Relaxed structures: ZrSe3

A uniaxial stress strained ZrSe3 along [010]. Positive strain is tensile. The atoms and the rest of the lattice relaxed, so that the only stress is the imposed one.

ZrSe3 (P21/m), -1% uniaxial strain along [010], relaxed in r2SCAN+D3(BJ) (VASP):
{"group": "P2_1/m", "cell": {"a": 5.434, "b": 3.721, "c": 9.503, "beta": 97.5}, "sites": [["Se", "2e", 0.1137, 0.75, 0.8331], ["Se", "2e", 0.237, 0.75, 0.445], ["Se", "2e", 0.4558, 0.25, 0.1726], ["Zr", "2e", 0.2853, 0.25, 0.6565]]}

ZrSe3 (P21/m), -1% uniaxial strain along [010], relaxed in PBE+D3(BJ) (GPAW):
{"group": "P2_1/m", "cell": {"a": 5.35, "b": 3.684, "c": 9.349, "beta": 97.34}, "sites": [["Se", "2e", 0.1086, 0.75, 0.8398], ["Se", "2e", 0.2367, 0.75, 0.4432], ["Se", "2e", 0.4465, 0.25, 0.17], ["Zr", "2e", 0.2856, 0.25, 0.6603]]}

ZrSe3 (P21/m), +1% uniaxial strain along [010], relaxed in r2SCAN+D3(BJ) (VASP):
{"group": "P2_1/m", "cell": {"a": 5.418, "b": 3.797, "c": 9.445, "beta": 97.5}, "sites": [["Se", "2e", 0.1136, 0.75, 0.8332], ["Se", "2e", 0.2372, 0.75, 0.4463], ["Se", "2e", 0.4552, 0.25, 0.1734], ["Zr", "2e", 0.2855, 0.25, 0.6572]]}

ZrSe3 (P21/m), +1% uniaxial strain along [010], relaxed in PBE+D3(BJ) (GPAW):
{"group": "P2_1/m", "cell": {"a": 5.339, "b": 3.758, "c": 9.3, "beta": 97.47}, "sites": [["Se", "2e", 0.1111, 0.75, 0.8401], ["Se", "2e", 0.2366, 0.75, 0.4447], ["Se", "2e", 0.445, 0.25, 0.1718], ["Zr", "2e", 0.2862, 0.25, 0.6606]]}

ZrSe3 (P21/m), +2% uniaxial strain along [010], relaxed in r2SCAN+D3(BJ) (VASP):
{"group": "P2_1/m", "cell": {"a": 5.408, "b": 3.834, "c": 9.417, "beta": 97.48}, "sites": [["Se", "2e", 0.1135, 0.75, 0.8335], ["Se", "2e", 0.2374, 0.75, 0.447], ["Se", "2e", 0.4549, 0.25, 0.174], ["Zr", "2e", 0.2855, 0.25, 0.6576]]}

ZrSe3 (P21/m), +2% uniaxial strain along [010], relaxed in PBE+D3(BJ) (GPAW):
{"group": "P2_1/m", "cell": {"a": 5.331, "b": 3.795, "c": 9.27, "beta": 97.47}, "sites": [["Se", "2e", 0.1121, 0.75, 0.8409], ["Se", "2e", 0.2366, 0.75, 0.4454], ["Se", "2e", 0.4441, 0.25, 0.1727], ["Zr", "2e", 0.2863, 0.25, 0.661]]}

ZrSe3 (P21/m), +2% uniaxial strain along [010], other dimensions held, relaxed in r2SCAN+D3(BJ) (VASP):
{"group": "P2_1/m", "cell": {"a": 5.426, "b": 3.834, "c": 9.474, "beta": 97.48}, "sites": [["Se", "2e", 0.1135, 0.75, 0.8313], ["Se", "2e", 0.2374, 0.75, 0.4472], ["Se", "2e", 0.4563, 0.25, 0.1751], ["Zr", "2e", 0.2854, 0.25, 0.6566]]}

ZrSe3 (P21/m), +2% uniaxial strain along [010], other dimensions held, relaxed in PBE+D3(BJ) (GPAW):
{"group": "P2_1/m", "cell": {"a": 5.346, "b": 3.795, "c": 9.324, "beta": 97.41}, "sites": [["Se", "2e", 0.1112, 0.75, 0.8387], ["Se", "2e", 0.2368, 0.75, 0.4456], ["Se", "2e", 0.4461, 0.25, 0.1735], ["Zr", "2e", 0.286, 0.25, 0.6601]]}
